Relaxed structures: ZnO

Biaxial strain was applied to ZnO in the (001) plane. Positive strain is tensile. The atoms and the rest of the lattice relaxed, so that the only stress is the imposed one.

ZnO (F-43m), relaxed in PBE+D3 (SIESTA):
{"group": "F-43m", "cell": {"a": 4.598}, "sites": [["O", "4c", 0.25, 0.25, 0.25], ["Zn", "4a", 0, 0, 0]]}

ZnO (F-43m), -1.2% biaxial strain in the (001) plane, relaxed in PBEsol (VASP):
{"group": "I-4m2", "cell": {"a": 3.185, "c": 4.642}, "sites": [["O", "2c", 0, 0.5, 0.25], ["Zn", "2a", 0, 0, 0]]}

ZnO (F-43m), -1.2% biaxial strain in the (001) plane, relaxed in PBE (GPAW):
{"group": "I-4m2", "cell": {"a": 3.228, "c": 4.701}, "sites": [["O", "2c", 0, 0.5, 0.25], ["Zn", "2a", 0, 0, 0]]}

ZnO (F-43m), -1.2% biaxial strain in the (001) plane, relaxed in PBE+D3 (SIESTA):
{"group": "I-4m2", "cell": {"a": 3.212, "c": 4.676}, "sites": [["O", "2c", 0, 0.5, 0.25], ["Zn", "2a", 0, 0, 0]]}

ZnO (F-43m), +1.2% biaxial strain in the (001) plane, relaxed in PBEsol (VASP):
{"group": "I-4m2", "cell": {"a": 3.262, "c": 4.472}, "sites": [["O", "2c", 0, 0.5, 0.25], ["Zn", "2a", 0, 0, 0]]}

ZnO (F-43m), +1.2% biaxial strain in the (001) plane, relaxed in PBE (GPAW):
{"group": "I-4m2", "cell": {"a": 3.306, "c": 4.537}, "sites": [["O", "2d", 0, 0.5, 0.75], ["Zn", "2a", 0, 0, 0]]}

ZnO (F-43m), +1.2% biaxial strain in the (001) plane, relaxed in PBE+D3 (SIESTA):
{"group": "I-4m2", "cell": {"a": 3.29, "c": 4.516}, "sites": [["O", "2c", 0, 0.5, 0.25], ["Zn", "2a", 0, 0, 0]]}

ZnO (F-43m), +2.4% biaxial strain in the (001) plane, relaxed in PBEsol (VASP):
{"group": "I-4m2", "cell": {"a": 3.301, "c": 4.383}, "sites": [["O", "2d", 0, 0.5, 0.75], ["Zn", "2a", 0, 0, 0]]}

ZnO (F-43m), +2.4% biaxial strain in the (001) plane, relaxed in PBE (GPAW):
{"group": "I-4m2", "cell": {"a": 3.346, "c": 4.45}, "sites": [["O", "2d", 0, 0.5, 0.75], ["Zn", "2a", 0, 0, 0]]}

ZnO (F-43m), +2.4% biaxial strain in the (001) plane, relaxed in PBE+D3 (SIESTA):
{"group": "I-4m2", "cell": {"a": 3.329, "c": 4.427}, "sites": [["O", "2c", 0, 0.5, 0.25], ["Zn", "2a", 0, 0, 0]]}

ZnO (F-43m), +2.4% biaxial strain in the (001) plane, other dimensions held, relaxed in PBEsol (VASP):
{"group": "I-4m2", "cell": {"a": 3.301, "c": 4.559}, "sites": [["O", "2d", 0, 0.5, 0.75], ["Zn", "2a", 0, 0, 0]]}

ZnO (F-43m), +2.4% biaxial strain in the (001) plane, other dimensions held, relaxed in PBE (GPAW):
{"group": "I-4m2", "cell": {"a": 3.346, "c": 4.62}, "sites": [["O", "2d", 0, 0.5, 0.75], ["Zn", "2a", 0, 0, 0]]}

ZnO (F-43m), +2.4% biaxial strain in the (001) plane, other dimensions held, relaxed in PBE+D3 (SIESTA):
{"group": "I-4m2", "cell": {"a": 3.329, "c": 4.597}, "sites": [["O", "2c", 0, 0.5, 0.25], ["Zn", "2a", 0, 0, 0]]}
